Trigonal W3CP2 from first principles

W3CP2 was modelled from MoP (P-6m2) by replacing Mo by Ta, then replacing 33.3% of the P by C in an ordered pattern, then replacing Ta by W.

We optimised the atoms and lattice with plane-wave PBEsol in our DFT code, keeping the symmetry. For comparison we relaxed it with the machine-learned potential PET-OMat-S, r2SCAN (our DFT code) and BLYP (VASP).

Computing times, on virtual CPUs of a shared Intel Xeon (Granite Rapids) server
Method | k-points | One run
PBEsol (our DFT code) | 9×9×9 | 66 s on 1 CPU
BLYP (VASP) | 9×9×9 | not given
r2SCAN (our DFT code) | 9×9×9 | 32 s on 1 CPU
PET-OMat-S | n/a | under 1 s on 1 CPU
One run is the wall time to compute the 6-atom cell from scratch, at fixed geometry with those k-points, plus any analysis of its bands, orbitals and charges, which differs between methods.

The density of states is a broadened average over interpolated bands, and can be 20% or more from the value at the Fermi level itself. The formation energy's elemental references include diamond-cubic C and orthorhombic P.

{"space_group": "R32 (No. 155, hexagonal axes)", "abc_angstrom": [5.424, 5.424, 9.161], "angles": [90, 90, 120], "sites": [["C", "3a", 0, 0, 0], ["P", "6c", 0, 0, 0.3442], ["W", "9e", 0, 0.6403, 0.5]]}

Property | PBEsol | PET-OMat-S | r2SCAN | BLYP
Formation energy (eV/atom) | −0.223 | −0.129 | −0.160 | −0.048
Volume per atom (Å³) | 12.97 | 13.31 | 13.14 | 13.91
Bulk modulus (GPa) | 293 | 266 | 288 | n/a
Density of states at E_F (states/eV per atom) | 0.40 | n/a | 0.40 | 0.45
Shear modulus (GPa) | 152 | 143 | 157 | n/a
Highest phonon at Γ (cm⁻¹) | 495 | 471 | 498 | n/a

It has no band gap in PBEsol, and the states at the Fermi level are mainly W d.

At 0 K, PBEsol finds no imaginary vibration at the zone centre.